Computed properties of BiSbS2I2 (Pmn21)

The starting structure is that of BiSI (Pnma), with half of the Bi replaced by Sb in one ordered arrangement.

Method
PBE+D3(BJ): plane-wave DFT (our DFT code), gave the structure
G0W0@PBE: many-body GW (VASP), at the PBE+D3(BJ) geometry
SevenNet-0+D3(BJ): machine-learned potential, relaxed for itself

Computing times, on virtual CPUs of a shared Intel Xeon (Granite Rapids) server
Method | k-points | One run
PBE+D3(BJ) (our DFT code) | 6×3×2 | 2.8 min on 1 CPU
r2SCAN+rVV10 (VASP) | 6×3×2 | not given
HSE06+D3(BJ) (our DFT code) | 3×2×1 | 3 min on 2 CPUs
G0W0@PBE (VASP) | 3×1×1 | not given
SevenNet-0+D3(BJ) | n/a | under 1 s on 1 CPU
One run is the wall time to compute the 12-atom cell from scratch, at fixed geometry with those k-points, plus any analysis of its bands, orbitals and charges, which differs between methods.

The G0W0@PBE k-mesh misses a band edge, which was reached by a step of 0.68 eV along the PBE+D3(BJ) bands. Spin-orbit coupling is left out of the properties listed below, though the crystal holds Bi and I. The formation energy's elemental references include the I2 molecule and the S8 molecule.

Structure
The crystal is orthorhombic (Pmn21). Its primitive cell in extended XYZ format, in Å:
12
Lattice="4.1008 0 0 0 8.4399 0 0 0 10.1868" pbc="T T T"
S 0 7.636 9.711
S 2.05 0.803 4.617
S 0 3.492 5.638
S 2.05 4.948 0.545
Sb 2.05 7.355 1.201
Sb 0 1.085 6.294
I 2.05 6.42 6.846
I 0 2.02 1.752
I 2.05 2.182 8.475
I 0 6.258 3.382
Bi 0 5.123 8.877
Bi 2.05 3.317 3.784

Properties
Band gap (eV): PBE+D3(BJ) gives 1.57, G0W0@PBE gives 2.19
Formation energy (eV/atom): PBE+D3(BJ) gives −0.601, SevenNet-0+D3(BJ) gives −0.614
Volume per atom (Å³): PBE+D3(BJ) gives 29.38, SevenNet-0+D3(BJ) gives 29.45
Mean static permittivity: PBE+D3(BJ) gives 44.3

In PBE+D3(BJ) the gap is indirect; the valence edge is mainly I p and S p; the conduction edge is mainly Sb p and Bi p.

Experiment
A sample of this composition has been made, with a cell that fits Pnma (López-Paz et al., 2025).

Stability
At 0 K, PBE+D3(BJ) finds no imaginary vibration at the zone centre.